Relaxed structures: SrPt2GaAl

In SrPt2GaAl, one Pt atom in 10 was replaced by Co, Ni or Cu. All runs used one cell of 25 atoms, in which the atoms and the lattice relaxed.

SrPt2GaAl (I-4m2), relaxed in HSE06:
{"group": "I-4m2", "cell": {"a": 4.234, "c": 11.175}, "sites": [["Al", "2d", 0, 0.5, 0.75], ["Ga", "2c", 0, 0.5, 0.25], ["Pt", "4e", 0, 0, 0.3745], ["Sr", "2a", 0, 0, 0]]}

Co substituting for Pt in SrPt2GaAl (I-4m2), 1 in 10, relaxed in r2SCAN:
25
Lattice="6.3305 2.1081 -5.5124 2.1124 -6.3311 -5.5124 -2.1124 6.3311 -5.5124" pbc="T T T"
Ga 4.211 2.127 -13.82
Al 6.334 -0.089 -13.714
Pt 6.319 2.104 -12.428
Sr 4.206 0.031 -11.023
Sr 4.219 4.219 -11.046
Pt 6.332 -2.112 -9.784
Pt 2.102 -2.134 -9.646
Pt 2.118 2.133 -9.646
Pt 6.316 2.125 -9.64
Pt 2.123 6.313 -9.64
Al 4.233 -2.107 -8.312
Ga 2.11 -0.001 -8.287
Ga 6.34 -0.02 -8.307
Al -0.012 2.106 -8.312
Al 4.217 2.196 -8.201
Ga 2.248 4.221 -8.16
Pt 4.204 -4.206 -6.923
Pt 4.232 0.003 -6.915
Pt 0.017 4.204 -6.923
Co 4.219 4.219 -6.803
Sr 2.134 -2.091 -5.508
Sr 2.086 2.09 -5.508
Sr -2.097 6.299 -5.511
Al 2.11 -0.001 -2.765
Ga -0.139 2.109 -2.648

Co substituting for Pt in SrPt2GaAl (I-4m2), 1 in 10, relaxed in PBEsol:
25
Lattice="6.2914 2.0954 -5.4798 2.0987 -6.2911 -5.4798 -2.0987 6.2911 -5.4798" pbc="T T T"
Ga 4.188 2.112 -13.739
Al 6.294 -0.082 -13.633
Pt 6.28 2.094 -12.333
Sr 4.183 0.025 -10.959
Sr 4.194 4.193 -10.978
Pt 6.292 -2.098 -9.74
Pt 2.089 -2.121 -9.605
Pt 2.106 2.12 -9.605
Pt 6.278 2.115 -9.601
Pt 2.11 6.271 -9.601
Al 4.208 -2.096 -8.261
Ga 6.298 -0.018 -8.259
Al -0.013 2.095 -8.261
Ga 2.097 0 -8.237
Al 4.192 2.177 -8.153
Ga 2.224 4.194 -8.114
Pt 4.182 -4.18 -6.859
Pt 4.206 0.001 -6.853
Pt 0.012 4.179 -6.859
Co 4.194 4.193 -6.761
Sr 2.114 -2.081 -5.479
Sr 2.08 2.081 -5.479
Sr -2.087 6.265 -5.479
Al 2.097 0 -2.748
Ga -0.128 2.096 -2.634

Co substituting for Pt in SrPt2GaAl (I-4m2), 1 in 10, relaxed in HSE06:
25
Lattice="6.3337 2.1085 -5.5305 2.1136 -6.3325 -5.5305 -2.1136 6.3325 -5.5305" pbc="T T T"
Ga 4.215 2.124 -13.862
Al 6.337 -0.098 -13.754
Pt 6.326 2.103 -12.471
Sr 4.212 0.029 -11.06
Sr 4.222 4.22 -11.084
Pt 6.335 -2.113 -9.801
Pt 2.102 -2.136 -9.675
Pt 2.121 2.134 -9.675
Pt 6.318 2.127 -9.669
Pt 2.125 6.312 -9.669
Al 4.232 -2.109 -8.338
Ga 2.111 -0.001 -8.315
Ga 6.341 -0.016 -8.332
Al -0.009 2.107 -8.338
Al 4.22 2.205 -8.224
Ga 2.25 4.222 -8.19
Pt 4.205 -4.209 -6.949
Pt 4.231 0.005 -6.941
Pt 0.018 4.207 -6.949
Co 4.222 4.22 -6.843
Sr 2.133 -2.096 -5.527
Sr 2.09 2.094 -5.527
Sr -2.103 6.302 -5.529
Al 2.111 -0.001 -2.775
Ga -0.14 2.109 -2.659

Ni substituting for Pt in SrPt2GaAl (I-4m2), 1 in 10, relaxed in r2SCAN:
25
Lattice="6.3305 2.1107 -5.5251 2.1106 -6.3332 -5.5251 -2.1106 6.3332 -5.5251" pbc="T T T"
Al 6.331 -0.063 -13.766
Ga 4.213 2.115 -13.844
Pt 6.323 2.106 -12.451
Sr 4.22 4.222 -11.075
Sr 4.214 0.019 -11.048
Pt 6.331 -2.111 -9.753
Pt 2.098 -2.132 -9.668
Pt 2.123 2.132 -9.668
Pt 6.318 2.133 -9.665
Pt 2.122 6.31 -9.665
Al 4.222 -2.11 -8.32
Ga 2.11 0 -8.304
Ga 6.338 -0.005 -8.319
Al -0.002 2.11 -8.32
Al 4.219 2.173 -8.241
Ga 2.22 4.221 -8.202
Pt 4.206 -4.214 -6.93
Pt 4.228 0.004 -6.926
Pt 0.015 4.213 -6.93
Ni 4.22 4.222 -6.846
Sr 2.123 -2.101 -5.521
Sr 2.098 2.101 -5.521
Sr -2.104 6.314 -5.523
Al 2.11 0 -2.771
Ga -0.111 2.112 -2.677

Ni substituting for Pt in SrPt2GaAl (I-4m2), 1 in 10, relaxed in PBEsol:
25
Lattice="6.2962 2.0988 -5.4845 2.0991 -6.2975 -5.4845 -2.0991 6.2975 -5.4845" pbc="T T T"
Al 6.297 -0.061 -13.663
Ga 4.192 2.104 -13.743
Pt 6.289 2.096 -12.341
Sr 4.193 0.016 -10.967
Sr 4.197 4.198 -10.992
Pt 6.296 -2.099 -9.7
Pt 2.086 -2.122 -9.613
Pt 2.112 2.122 -9.613
Pt 6.283 2.123 -9.611
Pt 2.111 6.273 -9.611
Al 4.202 -2.1 -8.259
Ga 6.302 -0.005 -8.259
Al -0.004 2.1 -8.259
Ga 2.099 0 -8.244
Al 4.197 2.159 -8.179
Ga 2.201 4.198 -8.141
Pt 4.187 -4.191 -6.859
Pt 4.205 0.003 -6.856
Pt 0.01 4.191 -6.859
Ni 4.197 4.198 -6.785
Sr 2.108 -2.091 -5.482
Sr 2.089 2.09 -5.482
Sr -2.094 6.281 -5.482
Al 2.099 0 -2.75
Ga -0.103 2.099 -2.656

Ni substituting for Pt in SrPt2GaAl (I-4m2), 1 in 10, relaxed in HSE06:
25
Lattice="6.3389 2.1135 -5.5451 2.1125 -6.339 -5.5451 -2.1125 6.339 -5.5451" pbc="T T T"
Ga 4.22 2.111 -13.889
Al 6.339 -0.056 -13.823
Pt 6.334 2.107 -12.498
Sr 4.224 0.013 -11.088
Sr 4.226 4.226 -11.115
Sr 4.228 8.44 -11.088
Pt 6.339 -2.113 -9.756
Pt 2.099 -2.133 -9.7
Pt 2.127 2.134 -9.7
Pt 6.327 2.138 -9.698
Pt 2.125 6.315 -9.698
Al 4.222 -2.112 -8.344
Ga 2.113 0 -8.334
Ga 6.345 0.003 -8.343
Al 0.004 2.112 -8.344
Al 4.225 2.17 -8.278
Ga 2.213 4.226 -8.24
Pt 4.211 -4.22 -6.956
Pt 4.231 0.007 -6.953
Pt 0.014 4.22 -6.956
Ni 4.226 4.226 -6.899
Sr 2.119 -2.107 -5.541
Sr 2.107 2.108 -5.541
Al 2.113 0 -2.781
Ga -0.099 2.113 -2.695

Cu substituting for Pt in SrPt2GaAl (I-4m2), 1 in 10, relaxed in r2SCAN:
25
Lattice="6.3466 2.1205 -5.5253 2.1156 -6.3617 -5.5253 -2.1156 6.3617 -5.5253" pbc="T T T"
Al 6.349 -0.012 -13.803
Ga 4.225 2.107 -13.833
Pt 6.346 2.117 -12.447
Sr 4.227 0.01 -11.05
Sr 4.231 4.241 -11.087
Pt 2.1 -2.136 -9.678
Pt 6.347 -2.121 -9.679
Pt 2.131 2.136 -9.678
Pt 6.335 2.145 -9.669
Pt 2.127 6.337 -9.669
Al 4.213 -2.119 -8.307
Ga 2.116 0 -8.309
Ga 6.353 0.013 -8.308
Al 0.018 2.119 -8.307
Al 4.229 2.133 -8.277
Ga 2.186 4.237 -8.24
Pt 4.216 -4.239 -6.928
Pt 4.232 0.003 -6.921
Pt 0.015 4.239 -6.928
Cu 4.231 4.241 -6.798
Sr 2.121 -2.11 -5.517
Sr 2.11 2.11 -5.517
Sr -2.111 6.352 -5.525
Al 2.116 0 -2.771
Ga -0.071 2.125 -2.715

Cu substituting for Pt in SrPt2GaAl (I-4m2), 1 in 10, relaxed in PBEsol:
25
Lattice="6.312 2.1079 -5.4854 2.1046 -6.3255 -5.4854 -2.1046 6.3255 -5.4854" pbc="T T T"
Al 6.314 -0.017 -13.701
Ga 4.203 2.095 -13.734
Pt 6.312 2.104 -12.34
Sr 4.204 0.01 -10.969
Sr 4.208 4.217 -11.007
Pt 2.089 -2.126 -9.623
Pt 6.312 -2.109 -9.627
Pt 2.119 2.126 -9.623
Pt 6.3 2.133 -9.616
Pt 2.115 6.3 -9.616
Al 4.192 -2.108 -8.247
Ga 2.104 0 -8.249
Ga 6.317 0.012 -8.248
Al 0.016 2.107 -8.247
Al 4.206 2.124 -8.215
Ga 2.173 4.214 -8.179
Pt 4.195 -4.215 -6.861
Pt 4.208 0.003 -6.855
Pt 0.013 4.215 -6.861
Cu 4.208 4.217 -6.738
Sr 2.109 -2.1 -5.478
Sr 2.099 2.099 -5.478
Sr -2.101 6.315 -5.484
Al 2.104 0 -2.752
Ga -0.069 2.112 -2.694

Cu substituting for Pt in SrPt2GaAl (I-4m2), 1 in 10, relaxed in HSE06:
25
Lattice="6.3515 2.1252 -5.5536 2.1164 -6.3733 -5.5536 -2.1164 6.3733 -5.5536" pbc="T T T"
Al 6.355 0.006 -13.889
Ga 4.226 2.104 -13.897
Sr 4.228 0.008 -11.107
Sr 4.235 4.249 -11.147
Pt 2.101 -2.14 -9.727
Pt 6.351 -2.124 -9.691
Pt 2.133 2.14 -9.727
Pt 6.339 2.148 -9.718
Pt 2.131 6.351 -9.718
Ga 2.117 0 -8.355
Al 4.208 -2.12 -8.343
Ga 6.36 0.021 -8.344
Al 0.026 2.121 -8.343
Al 4.231 2.12 -8.335
Ga 2.176 4.246 -8.3
Pt 4.214 -4.248 -6.967
Pt 0.003 -0.007 -6.96
Pt 4.232 0.007 -6.96
Pt 0.021 4.248 -6.967
Cu 4.235 4.249 -6.812
Sr -2.11 6.366 -5.554
Sr 2.12 -2.112 -5.544
Sr 2.114 2.112 -5.544
Al 2.117 0 -2.786
Ga -0.058 2.128 -2.747
